Relaxed structures: Ca4Cu

One point defect at a time was put into Ca4Cu: Ca vacancy (12-fold site); Ca interstitial; O interstitial. The perfect cell has 40 atoms. Its lattice was held, and the atoms relaxed.

A neutral Ca vacancy (12-fold site) in Ca4Cu (Pm-3m), 40-atom cell, relaxed in r2SCAN:
{"group": "Pm-3m", "cell": {"a": 11.406}, "sites": [["Ca", "1b", 0.5, 0.5, 0.5], ["Ca", "3c", 0, 0.5, 0.5], ["Ca", "3d", 0, 0, 0.5], ["Ca", "12i", 0, 0.25, 0.25], ["Ca", "12j", 0.2487, 0.2487, 0.5], ["Cu", "8g", 0.2497, 0.2497, 0.2497]]}

A neutral Ca vacancy (12-fold site) in Ca4Cu (Pm-3m), 40-atom cell, relaxed in PBEsol:
{"group": "Pm-3m", "cell": {"a": 11.234}, "sites": [["Ca", "1b", 0.5, 0.5, 0.5], ["Ca", "3c", 0, 0.5, 0.5], ["Ca", "3d", 0, 0, 0.5], ["Ca", "12i", 0, 0.2495, 0.2495], ["Ca", "12j", 0.2488, 0.2488, 0.5], ["Cu", "8g", 0.25, 0.25, 0.25]]}

A neutral O interstitial in Ca4Cu (Pm-3m), 40-atom cell, relaxed in r2SCAN:
{"group": "R3m", "cell": {"a": 16.13, "c": 19.755}, "sites": [["Ca", "3a", 0, 0, 0.5016], ["Ca", "3a", 0, 0, 0.9872], ["Ca", "9b", 0.0832, 0.1663, 0.1644], ["Ca", "9b", 0.0883, 0.1766, 0.6598], ["Ca", "9b", 0.1455, 0.0727, 0.8321], ["Ca", "9b", 0.1663, 0.0831, 0.3323], ["Ca", "9b", 0.1682, 0.3364, 0.8308], ["Ca", "9b", 0.1687, 0.3373, 0.3328], ["Ca", "18c", 0.0011, 0.2522, 0.9981], ["Ca", "18c", 0.0018, 0.2534, 0.498], ["Cu", "3a", 0, 0, 0.2484], ["Cu", "3a", 0, 0, 0.7232], ["Cu", "9b", 0.1669, 0.3338, 0.0824], ["Cu", "9b", 0.1731, 0.3461, 0.5769], ["O", "3a", 0, 0, 0.8789]]}

A neutral O interstitial in Ca4Cu (Pm-3m), 40-atom cell, relaxed in PBEsol:
{"group": "R3m", "cell": {"a": 15.888, "c": 19.459}, "sites": [["Ca", "3a", 0, 0, 0.5208], ["Ca", "3a", 0, 0, 0.9825], ["Ca", "9b", 0.0825, 0.1651, 0.1652], ["Ca", "9b", 0.0946, 0.1892, 0.6634], ["Ca", "9b", 0.1449, 0.0724, 0.8244], ["Ca", "9b", 0.1642, 0.0821, 0.3364], ["Ca", "9b", 0.1692, 0.3383, 0.3286], ["Ca", "9b", 0.1693, 0.3386, 0.8344], ["Ca", "18c", 0.0024, 0.2512, 0.9993], ["Ca", "18c", 0.0048, 0.256, 0.4973], ["Cu", "3a", 0, 0, 0.2504], ["Cu", "3a", 0, 0, 0.7048], ["Cu", "9b", 0.167, 0.3341, 0.0849], ["Cu", "9b", 0.1766, 0.3533, 0.5758], ["O", "3a", 0, 0, 0.8732]]}
